Relaxed structures from a DFT study of interstitial Cr in ZnTe (F-43m)

They can include metastable forms and reference structures, such as a clean host or a free molecule. Learned potentials proposed many of the starting structures, and made any amorphous part.

A periodic cell (CrTe27Zn27, charge +4, atomic moments summing to 2 μB), relaxed in r2SCAN+rVV10:
55
Lattice="9.1221 0 -9.1221 0 9.1221 -9.1221 9.1221 9.1221 0" pbc="T T T"
Te 10.628 10.622 -16.74
Te 13.688 13.665 -16.677
Te 16.728 16.731 -16.727
Te 10.651 7.588 -13.677
Te 7.6 10.636 -13.674
Te 13.683 10.678 -13.685
Te 10.687 13.665 -13.68
Cr 13.68 13.654 -13.692
Te 16.68 13.665 -13.689
Te 13.682 16.674 -13.685
Zn 9.119 9.126 -12.209
Zn 6.19 6.21 -12.054
Zn 12.038 12.054 -12.032
Te 13.674 7.586 -10.653
Te 13.677 13.666 -10.689
Te 10.646 4.558 -10.647
Te 7.658 7.637 -10.586
Te 4.569 10.636 -10.645
Te 10.591 10.566 -10.593
Te 16.735 10.627 -10.63
Te 7.599 13.662 -10.646
Te 10.639 16.73 -10.639
Zn 6.122 3.01 -9.105
Zn 9.124 6.039 -9.12
Zn 2.989 6.142 -9.096
Zn 6.034 9.126 -9.126
Zn 12.21 9.126 -9.117
Zn 9.125 12.198 -9.122
Te 10.586 7.636 -7.659
Te 7.652 10.567 -7.657
Te 7.597 4.558 -7.598
Te 4.567 7.588 -7.593
Te 13.673 10.636 -7.599
Te 10.643 13.664 -7.601
Zn 12.055 6.212 -6.188
Zn 6.217 12.052 -6.206
Zn 6.122 0.037 -6.119
Zn 9.11 3.009 -6.122
Zn 3.049 3.061 -6.073
Zn 0.025 6.142 -6.132
Zn 6.074 6.087 -6.074
Zn 2.999 9.121 -6.123
Zn 9.126 9.127 -6.037
Te 4.561 4.549 -4.562
Te 7.592 7.587 -4.571
Te 10.644 10.635 -4.573
Zn 6.073 3.059 -3.05
Zn 3.003 0.037 -3.001
Zn 0.018 3.008 -2.998
Zn 3.048 6.086 -3.049
Zn 9.097 6.143 -2.986
Zn 6.128 9.115 -2.994
Zn 3.001 3.009 -0.013
Zn 6.14 6.144 -0.027
Zn 9.121 9.123 -0.002

A periodic cell (CrTe27Zn27, charge +4, atomic moments summing to 3.4 μB), relaxed in r2SCAN+rVV10:
55
Lattice="9.1221 0 -9.1221 0 9.1221 -9.1221 9.1221 9.1221 0" pbc="T T T"
Te 10.637 10.639 -16.755
Te 13.695 13.683 -16.732
Te 16.742 16.724 -16.746
Zn 12.148 9.176 -15.241
Te 10.675 7.61 -13.696
Te 7.598 10.64 -13.69
Te 13.694 10.743 -13.695
Te 10.676 13.682 -13.696
Cr 13.691 13.682 -13.701
Te 16.716 13.685 -13.694
Te 13.691 16.634 -13.697
Zn 9.136 9.147 -12.22
Zn 6.198 6.171 -12.055
Zn 15.246 9.171 -12.146
Zn 12.056 12.126 -12.04
Te 10.663 4.567 -10.67
Te 13.695 7.61 -10.678
Te 4.579 10.639 -10.671
Te 7.609 13.674 -10.663
Te 13.694 13.683 -10.654
Te 7.662 7.649 -10.601
Te 10.607 10.592 -10.61
Te 16.749 10.641 -10.635
Te 10.643 16.721 -10.643
Zn 6.123 3.032 -9.11
Zn 3.019 6.142 -9.099
Zn 9.135 6.055 -9.134
Zn 6.044 9.147 -9.128
Zn 12.222 9.147 -9.136
Zn 9.135 12.213 -9.133
Te 10.601 7.648 -7.666
Te 7.656 10.593 -7.659
Te 7.605 4.568 -7.597
Te 4.57 7.609 -7.588
Te 13.686 10.64 -7.595
Te 10.656 13.675 -7.606
Zn 12.067 6.175 -6.212
Zn 6.218 12.128 -6.221
Zn 6.127 0.016 -6.126
Zn 9.125 3.032 -6.119
Zn 3.057 3.075 -6.083
Zn 0.039 6.145 -6.126
Zn 6.079 6.103 -6.079
Zn 9.131 9.146 -6.048
Te 4.571 4.557 -4.572
Te 7.591 7.608 -4.574
Te 10.666 10.638 -4.578
Zn 6.086 3.075 -3.06
Zn 3.066 6.105 -3.066
Zn 3.015 0.016 -3.014
Zn 0.024 3.031 -3.023
Zn 9.106 6.143 -3.019
Zn 0.01 0.008 -0.012
Zn 3.025 3.034 -0.028
Zn 6.13 6.144 -0.046

A periodic cell (CrTe27Zn27, charge +2, atomic moments summing to 3.4 μB), relaxed in r2SCAN+rVV10:
55
Lattice="9.1221 0 -9.1221 0 9.1221 -9.1221 9.1221 9.1221 0" pbc="T T T"
Te 10.652 10.607 -16.728
Te 13.69 13.671 -16.676
Te 16.71 16.746 -16.725
Zn 18.223 15.233 -15.25
Zn 9.163 12.152 -15.238
Te 10.615 7.55 -13.677
Te 13.681 10.523 -13.687
Te 7.632 10.68 -13.676
Te 10.736 13.671 -13.671
Cr 13.685 13.667 -13.684
Te 16.63 13.67 -13.696
Te 13.684 16.841 -13.681
Zn 9.122 9.122 -12.206
Zn 6.119 6.262 -12.098
Zn 12.119 11.994 -12.085
Zn 18.207 12.15 -12.126
Zn 9.143 15.235 -12.115
Te 13.675 13.674 -10.692
Te 10.628 4.549 -10.648
Te 7.642 7.64 -10.599
Te 13.669 7.559 -10.636
Te 10.607 10.58 -10.604
Te 16.713 10.608 -10.641
Te 4.573 10.678 -10.627
Te 7.608 13.678 -10.643
Te 10.655 16.746 -10.643
Zn 6.122 3.032 -9.13
Zn 12.124 3.033 -9.113
Zn 9.123 6.044 -9.122
Zn 6.033 9.123 -9.123
Zn 12.211 9.122 -9.12
Zn 9.123 12.188 -9.123
Zn 6.12 15.235 -9.126
Zn 12.124 15.234 -9.117
Te 7.615 4.55 -7.598
Te 4.574 7.558 -7.612
Te 10.604 7.635 -7.646
Te 7.637 10.58 -7.643
Te 13.671 10.677 -7.62
Te 10.635 13.677 -7.603
Zn 6.13 11.992 -6.157
Zn 6.127 0.098 -6.12
Zn 3.041 3.065 -6.074
Zn 6.087 6.06 -6.075
Zn 12.13 6.262 -6.142
Zn 2.996 9.042 -6.118
Zn 9.126 9.121 -6.04
Te 4.561 4.555 -4.562
Te 7.627 7.553 -4.569
Te 10.611 10.68 -4.571
Zn 2.996 0.099 -3
Zn 6.084 3.066 -3.048
Zn 3.038 6.059 -3.045
Zn 6.125 9.046 -3.006
Zn 0 0.001 0

A periodic cell (CrTe27Zn27, atomic moments summing to 3.2 μB), relaxed in r2SCAN+rVV10:
55
Lattice="9.1221 0 -9.1221 0 9.1221 -9.1221 9.1221 9.1221 0" pbc="T T T"
Te 10.728 10.711 -16.721
Te 13.77 13.757 -16.701
Te 16.794 16.797 -16.72
Zn 9.184 6.163 -15.204
Te 10.712 7.661 -13.657
Zn 10.656 10.638 -13.7
Te 13.861 10.629 -13.748
Te 7.664 10.711 -13.655
Te 16.798 13.754 -13.682
Te 10.667 13.855 -13.718
Te 13.756 16.807 -13.684
Cr 12.107 12.069 -12.267
Zn 9.185 3.112 -12.16
Zn 15.192 15.205 -12.177
Zn 12.258 6.144 -12.124
Zn 9.094 9.112 -12.007
Te 13.665 13.669 -10.719
Te 10.703 4.624 -10.632
Te 7.568 7.567 -10.616
Te 13.758 7.672 -10.624
Te 4.624 10.71 -10.637
Te 16.789 10.707 -10.644
Te 7.691 13.751 -10.62
Te 10.704 16.805 -10.636
Te 10.627 10.626 -10.515
Zn 15.199 12.23 -9.188
Zn 12.206 15.205 -9.189
Zn 9.182 0.081 -9.119
Zn 12.261 3.147 -9.116
Zn 9.171 6.139 -9.11
Zn 6.127 9.18 -9.117
Zn 12.22 9.155 -9.077
Zn 9.159 12.218 -9.062
Zn 6.156 15.274 -9.119
Te 7.595 4.609 -7.664
Te 4.628 7.572 -7.677
Te 10.688 7.637 -7.598
Te 7.655 10.669 -7.594
Te 13.74 10.707 -7.599
Te 10.699 13.748 -7.588
Zn 6.154 0.082 -6.091
Zn 3.097 3.107 -6.077
Zn 9.152 3.242 -6.119
Zn 6.145 6.138 -6.09
Zn 12.241 6.185 -6.087
Zn 3.234 9.119 -6.147
Zn 9.188 9.171 -6.074
Zn 6.191 12.224 -6.091
Te 4.623 4.62 -4.558
Te 7.659 7.641 -4.576
Te 10.695 10.701 -4.562
Zn 3.102 0.081 -3.041
Zn 6.145 3.149 -2.999
Zn 9.174 6.187 -3.033
Zn 6.183 9.159 -3.04

A periodic cell (CrTe27Zn27, charge -2, atomic moments summing to 3.3 μB), relaxed in r2SCAN+rVV10:
55
Lattice="9.1221 0 -9.1221 0 9.1221 -9.1221 9.1221 9.1221 0" pbc="T T T"
Te 10.715 10.75 -16.828
Te 13.827 13.649 -16.757
Te 16.775 16.833 -16.699
Zn 12.228 9.257 -15.193
Zn 9.151 6.204 -15.137
Zn 6.096 9.188 -15.145
Zn 12.733 14.47 -14.531
Te 13.905 10.737 -13.817
Te 16.787 13.674 -13.75
Te 10.372 13.904 -13.681
Te 10.72 7.662 -13.64
Te 7.612 10.693 -13.624
Zn 10.756 10.836 -13.619
Te 13.735 16.81 -13.648
Zn 14.436 14.318 -12.784
Cr 12.39 12.545 -12.44
Zn 15.235 9.237 -12.182
Zn 9.185 3.133 -12.15
Zn 12.229 6.131 -12.142
Zn 9.163 9.179 -11.969
Te 7.555 7.498 -10.814
Te 10.802 10.823 -10.662
Te 10.67 4.671 -10.628
Te 13.715 7.719 -10.644
Te 4.625 10.679 -10.649
Te 16.742 10.75 -10.634
Te 7.599 13.78 -10.592
Te 10.678 16.812 -10.615
Te 13.682 13.763 -10.38
Zn 6.231 9.078 -9.258
Zn 9.152 0.113 -9.143
Zn 15.215 6.22 -9.088
Zn 9.172 6.391 -9.118
Zn 12.108 9.189 -9.063
Zn 9.244 12.277 -9.148
Zn 6.147 3.128 -9.032
Zn 3.057 6.238 -9.011
Te 7.825 10.557 -7.761
Te 7.683 4.676 -7.622
Te 4.648 7.726 -7.592
Te 13.735 10.692 -7.568
Te 10.878 7.509 -7.51
Te 10.666 13.794 -7.527
Zn 6.384 12.093 -6.29
Zn 9.321 9.083 -6.163
Zn 3.097 3.108 -6.061
Zn 9.119 3.082 -6.111
Zn 6.152 6.16 -6.102
Te 4.628 4.64 -4.562
Te 7.622 7.739 -4.587
Te 10.682 10.699 -4.557
Zn 3.094 0.063 -3.054
Zn 6.106 3.117 -3.021
Zn 9.022 6.29 -2.951
Zn 3.116 3.141 -0.09

A periodic cell (CrTe27Zn27, charge -4, atomic moments summing to 3.3 μB), relaxed in r2SCAN+rVV10:
55
Lattice="9.1221 0 -9.1221 0 9.1221 -9.1221 9.1221 9.1221 0" pbc="T T T"
Te 13.747 13.648 -16.785
Te 10.63 10.737 -16.703
Te 16.734 16.828 -16.725
Zn 12.8 14.676 -14.603
Te 10.238 14.366 -13.976
Te 13.709 10.649 -13.76
Te 16.787 13.66 -13.807
Te 10.626 7.709 -13.684
Te 13.803 17.002 -13.719
Te 7.695 10.807 -13.639
Zn 12.724 12.822 -12.919
Zn 14.571 14.54 -12.768
Zn 9.157 3.108 -12.185
Zn 12.147 6.15 -12.171
Zn 9.046 9.142 -12.083
Cr 11.996 14.99 -11.953
Zn 9.681 14.518 -11.114
Te 7.517 7.539 -10.782
Zn 11.432 12.889 -10.821
Te 16.649 10.781 -10.672
Te 10.609 4.654 -10.621
Te 13.631 7.727 -10.638
Te 4.565 10.625 -10.634
Te 10.526 10.535 -10.444
Te 7.41 13.601 -10.399
Te 10.803 16.905 -10.33
Te 13.963 14.312 -10.207
Zn 9.054 0.166 -9.175
Zn 6.056 3.214 -9.137
Zn 15.121 6.235 -9.09
Zn 9.099 6.362 -9.071
Zn 6.047 8.966 -9.125
Zn 12.102 9.13 -8.967
Zn 9.037 12.085 -8.864
Te 10.659 13.754 -7.675
Te 7.61 4.685 -7.571
Te 4.445 7.533 -7.624
Te 13.673 10.784 -7.623
Te 10.803 7.521 -7.47
Te 7.597 10.395 -7.54
Zn 3.091 9.14 -6.162
Zn 6.183 12.067 -6.194
Zn 6.171 0.254 -6.116
Zn 2.947 3.158 -6.073
Zn 9.214 3.217 -6.051
Zn 0.084 6.114 -6.13
Zn 6.142 6.372 -6.028
Zn 9.151 8.935 -5.983
Te 4.564 4.644 -4.574
Te 10.631 10.648 -4.563
Te 7.688 7.552 -4.285
Zn 6.094 9.17 -3.096
Zn 6.018 3.101 -3.025
Zn 12.094 9.123 -3.013
Zn 3.034 3.078 -0.058

A periodic cell (CrTe27Zn27, charge -3, atomic moments summing to 2.7 μB), relaxed in r2SCAN+rVV10:
55
Lattice="9.1221 0 -9.1221 0 9.1221 -9.1221 9.1221 9.1221 0" pbc="T T T"
Te 13.91 13.57 -16.902
Te 10.754 10.859 -16.765
Te 16.804 16.886 -16.624
Zn 12.263 9.271 -15.192
Zn 9.157 6.189 -15.095
Zn 6.064 9.176 -15.014
Zn 12.806 13.433 -14.632
Te 13.518 16.72 -13.886
Te 13.929 10.707 -13.75
Zn 10.81 10.959 -13.707
Te 16.725 13.702 -13.75
Te 10.725 7.7 -13.645
Te 7.603 10.749 -13.605
Te 10.432 14.009 -13.584
Zn 14.279 14.412 -12.89
Cr 12.39 12.498 -12.409
Zn 9.15 3.163 -12.177
Zn 12.249 18.222 -12.238
Zn 12.227 6.183 -12.137
Zn 15.281 9.223 -12.13
Zn 9.179 9.244 -11.999
Te 7.536 7.533 -10.891
Te 10.662 4.691 -10.661
Te 4.617 10.637 -10.722
Te 10.809 10.853 -10.658
Te 13.721 7.737 -10.606
Te 16.768 10.775 -10.591
Te 7.583 13.806 -10.552
Te 10.67 16.857 -10.564
Te 13.689 13.806 -10.417
Zn 6.225 9.079 -9.288
Zn 9.136 6.435 -9.17
Zn 15.275 6.305 -9.05
Zn 9.238 12.281 -9.136
Zn 9.201 0.177 -9.048
Zn 6.118 3.162 -9.036
Zn 3.043 6.217 -9.018
Zn 12.094 9.224 -9.031
Te 7.841 10.517 -7.767
Te 7.667 4.719 -7.624
Te 10.855 7.485 -7.553
Te 4.642 7.731 -7.607
Te 13.754 10.706 -7.538
Te 10.662 13.793 -7.508
Zn 6.409 12.048 -6.279
Zn 9.353 9.067 -6.158
Zn 6.155 6.205 -6.084
Zn 3.098 3.114 -6.045
Zn 9.11 3.245 -6
Te 4.621 4.675 -4.553
Te 7.648 7.746 -4.561
Te 10.676 10.706 -4.54
Zn 6.095 3.15 -3.004
Zn 9.011 6.293 -2.882
Zn 3.111 3.1 -0.191

A periodic cell (CrTe27Zn27, charge -3, atomic moments summing to 3.8 μB), relaxed in r2SCAN+rVV10:
55
Lattice="9.1221 0 -9.1221 0 9.1221 -9.1221 9.1221 9.1221 0" pbc="T T T"
Te 10.715 10.776 -16.847
Te 13.764 13.743 -16.736
Te 16.776 16.845 -16.704
Zn 12.223 9.262 -15.223
Zn 13.397 13.897 -13.935
Te 13.861 10.689 -13.756
Te 16.843 13.726 -13.777
Te 13.546 16.86 -13.847
Te 10.715 7.638 -13.684
Te 7.564 10.739 -13.665
Zn 10.665 10.804 -13.691
Te 10.567 13.955 -13.745
Zn 14.995 15.158 -12.419
Cr 12.176 12.283 -12.265
Zn 9.186 3.158 -12.188
Zn 15.254 9.194 -12.174
Zn 12.22 6.151 -12.142
Zn 9.107 9.17 -12.118
Te 7.529 7.54 -10.79
Te 4.6 10.689 -10.663
Te 16.74 10.771 -10.656
Te 10.668 4.674 -10.631
Te 13.721 7.699 -10.624
Te 10.66 10.668 -10.598
Te 7.605 13.748 -10.616
Te 13.664 13.793 -10.566
Te 10.664 16.805 -10.647
Zn 9.154 0.117 -9.158
Zn 6.162 9.13 -9.216
Zn 6.077 3.196 -9.123
Zn 3.078 6.182 -9.094
Zn 15.241 6.169 -9.087
Zn 9.164 6.323 -9.112
Zn 9.164 12.208 -9.138
Zn 12.071 9.125 -9.034
Te 7.722 10.587 -7.675
Te 13.71 10.719 -7.652
Te 7.647 4.664 -7.637
Te 4.609 7.701 -7.618
Te 10.681 13.748 -7.621
Te 10.812 7.487 -7.489
Zn 9.272 9.084 -6.161
Zn 6.245 12.18 -6.23
Zn 3.087 3.104 -6.099
Zn 9.166 3.188 -6.069
Zn 0.084 6.157 -6.103
Zn 6.147 6.184 -6.105
Zn 6.048 0.109 -6.041
Te 4.6 4.652 -4.585
Te 7.646 7.688 -4.562
Te 10.66 10.717 -4.583
Zn 3.092 0.084 -3.088
Zn 6.07 3.128 -3.033
Zn 9.101 6.147 -3.013
Zn 3.161 3.176 -0.066

A periodic cell (CrTe27Zn27, charge -1, atomic moments summing to 2.7 μB), relaxed in r2SCAN+rVV10:
55
Lattice="9.1221 0 -9.1221 0 9.1221 -9.1221 9.1221 9.1221 0" pbc="T T T"
Te 10.707 10.766 -16.73
Te 13.83 13.655 -16.738
Te 16.772 16.824 -16.693
Zn 9.149 6.242 -15.115
Zn 6.106 9.152 -15.134
Zn 12.72 14.459 -14.517
Te 13.917 10.694 -13.807
Te 7.677 10.7 -13.651
Zn 10.711 10.83 -13.653
Te 16.787 13.679 -13.734
Te 10.344 13.895 -13.688
Te 10.744 7.763 -13.65
Te 13.742 16.79 -13.621
Zn 14.421 14.277 -12.78
Cr 12.302 12.432 -12.494
Zn 9.203 3.134 -12.151
Zn 15.275 9.216 -12.157
Zn 12.248 6.181 -12.129
Zn 9.134 9.169 -11.887
Te 7.53 7.467 -10.836
Te 4.637 10.699 -10.655
Te 10.685 4.682 -10.636
Te 13.734 7.732 -10.623
Te 16.772 10.748 -10.624
Te 10.795 10.806 -10.65
Te 7.617 13.79 -10.572
Te 10.675 16.838 -10.609
Te 13.597 13.677 -10.431
Zn 6.253 9.098 -9.288
Zn 9.155 0.115 -9.095
Zn 6.102 3.083 -9.067
Zn 15.212 6.213 -9.081
Zn 9.194 6.421 -9.147
Zn 9.247 12.289 -9.127
Zn 3.015 6.198 -9.043
Zn 12.137 9.184 -9.037
Te 7.826 10.554 -7.757
Te 7.606 4.722 -7.718
Te 4.673 7.671 -7.677
Te 10.876 7.51 -7.509
Te 13.738 10.687 -7.528
Te 10.663 13.798 -7.489
Zn 6.386 12.099 -6.287
Zn 9.016 3.214 -6.196
Zn 9.333 9.094 -6.162
Zn 3.237 9.195 -6.156
Zn 6.144 6.168 -6.093
Zn 3.104 3.118 -6.031
Te 7.632 7.738 -4.602
Te 10.688 10.698 -4.552
Te 4.634 4.658 -4.547
Zn 3.105 0.072 -3.054
Zn 6.151 3.148 -3.016
Zn 9.013 6.308 -2.934
Zn 3.124 3.159 -0.061

A periodic cell (CrTe27Zn27, charge -1, atomic moments summing to 3.9 μB), relaxed in r2SCAN+rVV10:
55
Lattice="9.1221 0 -9.1221 0 9.1221 -9.1221 9.1221 9.1221 0" pbc="T T T"
Zn 9.142 9.161 -18.216
Te 13.789 13.663 -16.852
Te 10.659 10.689 -16.699
Te 16.762 16.729 -16.711
Zn 12.176 9.144 -15.187
Cr 13.548 13.634 -13.887
Te 10.654 7.603 -13.681
Te 7.598 10.638 -13.682
Te 13.686 10.674 -13.687
Te 16.77 13.655 -13.73
Te 13.673 16.85 -13.691
Te 10.506 13.682 -13.587
Zn 12.176 6.101 -12.152
Zn 9.085 9.087 -12.173
Zn 15.113 15.159 -12.249
Zn 15.217 9.171 -12.147
Zn 6.093 12.163 -12.148
Zn 12.054 12.152 -12.09
Zn 9.095 15.219 -12.079
Te 7.553 7.519 -10.703
Te 10.652 4.56 -10.638
Te 13.717 7.604 -10.642
Te 4.562 10.633 -10.642
Te 10.614 10.561 -10.614
Te 16.739 10.676 -10.624
Te 7.617 13.655 -10.618
Te 13.636 13.672 -10.588
Te 10.645 16.735 -10.602
Zn 6.076 9.076 -9.171
Zn 6.059 3.07 -9.098
Zn 3.039 6.077 -9.076
Zn 9.107 6.08 -9.138
Zn 12.193 9.102 -9.098
Zn 9.145 12.145 -9.109
Zn 3.074 12.178 -9.129
Zn 6.157 15.22 -9.138
Te 7.599 4.568 -7.592
Te 4.564 7.611 -7.591
Te 10.625 7.598 -7.62
Te 7.652 10.541 -7.65
Te 13.692 10.639 -7.596
Te 10.646 13.671 -7.593
Zn 6.182 12.111 -6.214
Zn 6.1 0.027 -6.086
Zn 3.047 3.04 -6.075
Zn 0.038 6.066 -6.071
Zn 6.085 6.106 -6.065
Zn 12.118 6.102 -6.109
Zn 9.107 3.065 -6.045
Zn 9.15 9.098 -6.047
Te 4.565 4.555 -4.555
Te 10.648 10.64 -4.551
Te 7.598 7.607 -4.525
Zn 0.023 3.066 -3.06
Zn 3.033 0.026 -3.02

A periodic cell (CrTe27Zn27, charge +1, atomic moments summing to 4 μB), relaxed in r2SCAN+rVV10:
55
Lattice="9.1221 0 -9.1221 0 9.1221 -9.1221 9.1221 9.1221 0" pbc="T T T"
Te 10.64 10.626 -16.727
Te 13.675 13.678 -16.729
Te 16.723 16.721 -16.727
Te 10.643 7.586 -13.683
Te 7.597 10.645 -13.682
Te 13.684 10.623 -13.685
Te 10.64 13.679 -13.693
Cr 13.692 13.709 -13.69
Te 16.726 13.678 -13.675
Te 13.684 16.73 -13.682
Zn 9.129 9.129 -12.197
Zn 6.156 6.165 -12.086
Zn 12.105 12.104 -12.106
Te 10.646 4.552 -10.649
Te 7.643 7.638 -10.601
Te 13.682 7.586 -10.648
Te 4.561 10.645 -10.649
Te 10.621 10.613 -10.621
Te 16.726 10.627 -10.639
Te 7.599 13.678 -10.648
Te 13.691 13.679 -10.639
Te 10.639 16.72 -10.642
Zn 6.1 3.021 -9.114
Zn 9.125 6.045 -9.12
Zn 3.022 6.094 -9.117
Zn 0.002 9.119 -9.12
Zn 6.043 9.128 -9.116
Zn 12.199 9.127 -9.128
Zn 9.122 12.19 -9.124
Te 7.597 4.553 -7.597
Te 4.561 7.585 -7.599
Te 10.606 7.633 -7.64
Te 7.625 10.609 -7.629
Te 13.681 10.644 -7.597
Te 10.643 13.676 -7.599
Zn 12.095 6.162 -6.15
Zn 6.101 0.017 -6.101
Zn 9.116 3.021 -6.1
Zn 3.043 3.053 -6.077
Zn 0.002 6.096 -6.099
Zn 6.08 6.077 -6.075
Zn 3.025 9.104 -6.097
Zn 6.143 12.099 -6.145
Zn 9.117 9.126 -6.047
Te 4.561 4.556 -4.561
Te 7.598 7.587 -4.561
Te 10.645 10.644 -4.563
Zn 3.02 0.015 -3.022
Zn 0.005 3.019 -3.021
Zn 6.08 3.053 -3.043
Zn 3.045 6.076 -3.044
Zn 9.119 6.097 -3.024
Zn 6.099 9.108 -3.023
Zn 3.022 3.021 -0.008
Zn 6.1 6.098 -0.006

A periodic cell (CrTe27Zn27, charge +3, atomic moments summing to 2.7 μB), relaxed in r2SCAN+rVV10:
55
Lattice="9.1221 0 -9.1221 0 9.1221 -9.1221 9.1221 9.1221 0" pbc="T T T"
Te 10.621 10.632 -16.747
Te 13.679 13.671 -16.741
Te 16.729 16.713 -16.731
Zn 12.127 9.151 -15.237
Te 10.658 7.599 -13.683
Te 7.59 10.629 -13.678
Te 13.683 10.716 -13.684
Te 10.643 13.668 -13.689
Cr 13.679 13.665 -13.691
Te 16.725 13.667 -13.68
Te 13.681 16.633 -13.683
Zn 9.125 9.128 -12.206
Zn 15.245 9.145 -12.125
Zn 6.2 6.156 -12.038
Zn 12.042 12.111 -12.024
Te 10.65 4.562 -10.655
Te 13.682 7.599 -10.664
Te 4.57 10.627 -10.66
Te 7.595 13.664 -10.653
Te 7.653 7.638 -10.589
Te 10.595 10.586 -10.598
Te 16.741 10.634 -10.621
Te 13.686 13.675 -10.626
Te 10.638 16.711 -10.636
Zn 6.114 3.009 -9.089
Zn 9.122 6.034 -9.122
Zn 3.004 6.128 -9.083
Zn 6.036 9.128 -9.117
Zn 12.208 9.128 -9.126
Zn 9.123 12.204 -9.121
Zn 9.122 18.229 -9.124
Te 10.59 7.635 -7.657
Te 7.593 4.561 -7.592
Te 4.56 7.6 -7.583
Te 7.647 10.585 -7.65
Te 13.674 10.626 -7.586
Te 10.647 13.664 -7.593
Zn 12.047 6.162 -6.205
Zn 6.21 12.109 -6.215
Zn 6.121 0.005 -6.117
Zn 9.098 3.01 -6.116
Zn 3.05 3.054 -6.07
Zn 0.033 6.128 -6.116
Zn 6.069 6.084 -6.069
Zn 9.12 9.127 -6.039
Te 4.562 4.553 -4.562
Te 7.586 7.596 -4.564
Te 10.654 10.627 -4.57
Zn 6.075 3.055 -3.051
Zn 3.054 6.085 -3.054
Zn 3.004 0.005 -3.002
Zn 0.029 3.008 -3.005
Zn 9.091 6.129 -3.003
Zn 3.008 3.009 -0.031
Zn 6.121 6.13 -0.038

A periodic cell (CrTe27Zn27, charge +1, atomic moments summing to 4 μB), relaxed in r2SCAN+rVV10:
55
Lattice="9.1221 0 -9.1221 0 9.1221 -9.1221 9.1221 9.1221 0" pbc="T T T"
Te 10.664 10.657 -16.694
Te 13.706 13.688 -16.711
Te 16.741 16.739 -16.729
Zn 9.122 6.067 -15.158
Zn 6.096 9.148 -15.178
Zn 9.112 12.178 -15.158
Zn 12.182 15.216 -15.202
Zn 12.219 9.18 -15.061
Te 7.623 10.627 -13.655
Te 10.666 13.684 -13.68
Te 16.743 13.679 -13.68
Te 13.701 16.721 -13.685
Te 10.666 7.594 -13.617
Te 13.74 10.676 -13.641
Zn 6.125 6.123 -12.178
Zn 12.153 12.171 -12.151
Zn 9.123 9.14 -12.101
Zn 6.103 12.148 -12.14
Te 16.711 10.701 -10.691
Te 13.751 13.653 -10.686
Te 10.655 16.724 -10.678
Te 10.669 4.55 -10.609
Te 7.618 7.586 -10.609
Te 13.71 7.6 -10.621
Te 4.581 10.625 -10.625
Te 10.672 10.639 -10.618
Te 7.62 13.67 -10.636
Zn 18.182 9.243 -9.199
Zn 12.282 15.134 -9.211
Zn 6.101 3.053 -9.085
Zn 9.151 6.08 -9.098
Zn 6.103 9.13 -9.106
Zn 12.187 9.121 -9.1
Zn 3.094 12.167 -9.113
Zn 9.129 12.158 -9.119
Zn 6.105 15.191 -9.124
Cr 1.604 7.678 -7.765
Te 7.624 4.554 -7.588
Te 4.586 7.593 -7.568
Te 10.661 7.599 -7.592
Te 7.622 10.634 -7.588
Te 13.705 10.64 -7.596
Te 10.678 13.676 -7.607
Zn 3.083 3.042 -6.059
Zn 9.144 9.123 -6.075
Zn 6.111 12.179 -6.1
Zn 6.109 6.053 -6.046
Te 7.614 7.602 -4.558
Te 10.661 10.642 -4.566
Te 4.586 4.544 -4.532
Zn 3.082 0.033 -3.058
Zn 0.064 3.078 -3.052
Zn 9.11 6.059 -3.056
Zn 3.088 6.059 -2.993
Zn 6.102 9.1 -3.025

A periodic cell (CrTe27Zn27, charge +1, atomic moments summing to 3.9 μB), relaxed in r2SCAN+rVV10:
55
Lattice="9.1221 0 -9.1221 0 9.1221 -9.1221 9.1221 9.1221 0" pbc="T T T"
Te 10.62 10.648 -16.718
Te 13.649 13.675 -16.741
Te 16.662 16.682 -16.725
Te 13.596 10.601 -13.771
Te 7.565 10.615 -13.689
Te 10.606 13.672 -13.695
Te 16.734 13.703 -13.728
Te 13.643 16.698 -13.702
Te 10.612 7.575 -13.649
Zn 9.078 9.126 -12.157
Zn 15.171 9.127 -12.172
Zn 12.118 12.172 -12.161
Zn 15.166 15.217 -12.168
Cr 15.182 12.118 -12.088
Te 13.65 7.6 -10.66
Te 10.621 10.621 -10.653
Te 7.567 13.655 -10.658
Te 10.61 16.69 -10.682
Te 10.61 4.539 -10.643
Te 7.576 7.575 -10.645
Te 16.775 10.536 -10.564
Te 4.534 10.615 -10.65
Te 13.591 13.737 -10.583
Zn 9.088 6.06 -9.123
Zn 6.064 9.119 -9.14
Zn 12.124 9.101 -9.127
Zn 9.08 12.143 -9.149
Zn 15.163 12.138 -9.111
Zn 2.914 6.169 -9.014
Zn 0.082 8.993 -9.011
Te 7.566 4.534 -7.609
Te 4.568 7.583 -7.593
Te 10.605 7.578 -7.614
Te 7.584 10.616 -7.611
Te 13.644 10.616 -7.615
Te 10.61 13.624 -7.6
Zn 0.059 6.141 -6.16
Zn 9.073 3.03 -6.064
Zn 6.062 6.044 -6.064
Zn 12.123 6.07 -6.099
Zn 2.933 9.019 -6.15
Zn 9.1 9.1 -6.088
Zn 15.164 9.119 -6.082
Zn 12.15 12.133 -6.069
Zn 6.067 12.161 -6.136
Te 4.533 4.53 -4.561
Te 7.561 7.597 -4.569
Te 10.607 10.614 -4.568
Zn 9.061 6.057 -3.063
Zn 12.148 9.119 -3.055
Zn 6.051 3.018 -3.045
Zn 3.031 6.049 -3.034
Zn 9.114 12.138 -3.038
Zn 3.031 3.028 -0.019
Zn 6.043 6.058 -0.04
